Relaxed structures: SiGe

In SiGe, one Si atom in 15 (site 4 of 5) was replaced by B, Ga or In. All runs used one cell of 30 atoms, in which the atoms and the lattice relaxed.

SiGe (Cm), relaxed in PBEsol (GPAW):
{"group": "Cm", "cell": {"a": 6.809, "b": 3.933, "c": 16.181, "beta": 98.02}, "sites": [["Ge", "2a", 0.001, 0.5, 0.5035], ["Ge", "2a", 0.1013, 0, 0.304], ["Ge", "2a", 0.1993, 0.5, 0.0977], ["Ge", "2a", 0.2502, 0.5, 0.2505], ["Ge", "2a", 0.3481, 0, 0.0442], ["Si", "2a", 0.0514, 0.5, 0.654], ["Si", "2a", 0.1511, 0, 0.4536], ["Si", "2a", 0.2981, 0, 0.8942], ["Si", "2a", 0.4002, 0.5, 0.7005], ["Si", "2a", 0.4493, 0.5, 0.8476]]}

B substituting for Si (site 4 of 5) in SiGe (Cm), 1 in 15, relaxed in PBEsol (GPAW):
30
Lattice="-0.0026 6.7455 0 5.8379 3.3705 -0.0001 -1.9458 -1.1234 -15.8366" pbc="T T T"
Ge 0.011 4.504 -15.2
Ge 3.877 4.509 -15.2
Ge 1.948 7.85 -15.2
Ge -0.012 0.005 -14.32
Ge 1.944 3.359 -14.32
Ge 3.899 6.749 -14.3
Ge -0.004 0.003 -11.878
Ge 1.946 3.367 -11.878
Ge 3.895 6.747 -11.85
Ge 0.007 2.243 -10.977
Ge 3.891 2.257 -10.978
Ge 1.935 5.615 -10.992
Si 0.01 2.244 -8.58
Si 3.893 2.258 -8.58
Si 1.936 5.616 -8.59
Ge -0.015 4.489 -7.767
Ge 3.89 4.514 -7.767
Ge 1.959 7.858 -7.767
Si -0.205 4.38 -5.348
Si 3.891 4.732 -5.35
Si 2.148 7.751 -5.35
Si -0.002 0 -4.794
Si 1.945 3.37 -4.794
B 3.889 6.743 -4.764
Si 3.89 6.744 -2.695
Si 0.001 0.002 -2.441
Si 1.947 3.372 -2.441
Si -0.038 2.271 -1.769
Si 1.98 5.641 -1.768
Si 3.89 8.95 -1.769

Ga substituting for Si (site 4 of 5) in SiGe (Cm), 1 in 15, relaxed in PBEsol (GPAW):
30
Lattice="-0.0025 6.8362 0 5.9166 3.4159 -0.0001 -1.9722 -1.1387 -15.9915" pbc="T T T"
Ge 1.971 1.149 -15.286
Ge 3.952 4.55 -15.286
Ge -0.006 4.555 -15.287
Ge 1.971 3.424 -14.429
Ge 0.003 6.833 -14.429
Ge 3.937 6.831 -14.441
Ge 1.971 3.42 -11.976
Ge 0 6.834 -11.976
Ge 3.94 6.833 -11.992
Ge -0.008 2.281 -11.128
Ge 1.974 5.698 -11.119
Ge 3.94 9.107 -11.128
Si -0.008 2.283 -8.725
Si 1.979 5.701 -8.718
Si 3.942 9.105 -8.725
Ge 1.959 1.146 -7.929
Ge 3.944 4.541 -7.929
Ge 0.008 4.563 -7.928
Si 1.937 1.161 -5.514
Si 3.945 4.514 -5.514
Si 0.036 4.579 -5.513
Si 0 -0.001 -4.828
Si 1.97 3.417 -4.829
Ga 3.941 6.834 -4.826
Si 0.001 0 -2.45
Si 1.972 3.418 -2.45
Si 3.945 6.836 -2.396
Si -0.003 2.28 -1.706
Si 1.974 5.698 -1.707
Si 3.942 9.111 -1.706

In substituting for Si (site 4 of 5) in SiGe (Cm), 1 in 15, relaxed in PBEsol (GPAW):
30
Lattice="-0.0025 6.8661 0.0001 5.9425 3.4309 0.0002 -1.9811 -1.1438 -16.0534" pbc="T T T"
Ge 1.978 1.164 -15.323
Ge -0.012 4.571 -15.325
Ge 3.977 4.564 -15.323
Ge 1.98 3.445 -14.473
Ge 0.009 6.859 -14.473
Ge 3.949 6.858 -14.495
Ge 1.979 3.438 -12.017
Ge 0.002 6.863 -12.017
Ge 3.954 6.861 -12.048
Ge -0.013 2.293 -11.186
Ge 1.987 5.725 -11.169
Ge 3.957 9.141 -11.186
Si -0.014 2.296 -8.781
Si 1.991 5.728 -8.769
Si 3.959 9.139 -8.781
Ge 1.958 1.157 -7.989
Ge 3.961 4.55 -7.989
Ge 0.016 4.587 -7.987
Si 1.856 1.217 -5.579
Si 3.962 4.431 -5.579
Si 0.125 4.65 -5.579
Si 1.979 3.433 -4.84
Si -0.003 6.865 -4.84
In 3.958 6.863 -4.847
Si 1.981 3.434 -2.452
Si -0.001 6.866 -2.452
Si 3.964 6.867 -2.286
Si 0.008 2.284 -1.684
Si 3.962 2.297 -1.683
Si 1.974 5.718 -1.685
